BaK2GeSSe3 (P1)

BaK2GeSSe3 was built from BaAg2GeSSe3 (P1) by replacing Ag by K.

HSE06: hybrid DFT (VASP), gave the structure
G0W0@r2SCAN: many-body GW (VASP), at the HSE06 geometry
r2SCAN: meta-GGA DFT (VASP), relaxed for itself

Computing times, on virtual CPUs of a shared Intel Xeon server
Method | k-points | One run
HSE06 (VASP) | 3×3×3 | 5.7 min on 16 CPUs
r2SCAN (VASP) | 5×5×5 | 4.7 min on 4 CPUs
LAK (VASP) | 5×5×5 | 14 min on 2 CPUs
r2SCANh (VASP) | 3×3×3 | 3.7 min on 16 CPUs
G0W0@r2SCAN (VASP) | 2×2×2 | 11 min on 16 CPUs
evGW0@r2SCAN (VASP) | 2×2×2 | 14 min on 16 CPUs
One run is the wall time to compute the 8-atom cell from scratch, at fixed geometry with those k-points, plus any analysis of its bands, orbitals and charges, which differs between methods. Semilocal runs correct the energies, forces and stresses of HSE06 (VASP) for a coarse k-mesh, and a single run's time leaves them out.

An atom moved by 1.5 Å as the cell relaxed, so its bonds may not be those that it was built with. The cell's proportions changed by 24% as it relaxed. The relaxed crystal lies within 0.1 Å of the higher symmetry Cm. In a test of crystals so near a higher symmetry, about one in twenty had stopped over 1 meV per atom short of its minimum. The G0W0@r2SCAN gap is rough, as its basis and k-mesh aren't fully converged. The formation energy's elemental references include the S8 molecule. The HSE06 k-mesh is coarse, which can put its gap about 0.05 eV off.

The crystal is triclinic (P1). Its primitive cell in extended XYZ format, in Å:
8
Lattice="6.4876 -0.2934 0.1096 -1.4984 6.3108 -0.1432 -2.6121 -2.9185 6.0692" pbc="T T T"
S 0.42 -0.576 2.972
Ge 2.632 -0.702 3.011
Se 3.456 0.332 5.003
Se 3.529 0.267 1.013
Se 1.741 3.327 2.919
K 0.308 0.416 0.006
K 0.203 0.495 5.906
Ba -1.411 2.613 2.899

Property | Method and value
Band gap (eV) | HSE06 gives 3.05, G0W0@r2SCAN gives 3.72, r2SCAN gives 2.35
Formation energy (eV/atom) | HSE06 gives −1.287, r2SCAN gives −1.362
Volume per atom (Å³) | HSE06 gives 30.66, r2SCAN gives 30.16
Harmonic-mean electron mass (m_e) | r2SCAN gives 0.563

The self-consistent evGW0@r2SCAN in the program VASP gives a band gap of 3.91 eV. Local-orbital LDA in the program SIESTA disagrees on the harmonic-mean electron mass, giving 0.276 m_e. LDA in the program VASP disagrees on the harmonic-mean electron mass, giving 0.287 m_e. The machine-learned potential SevenNet-l3i5+D3(BJ) has no result, as it relaxes the crystal to another structure.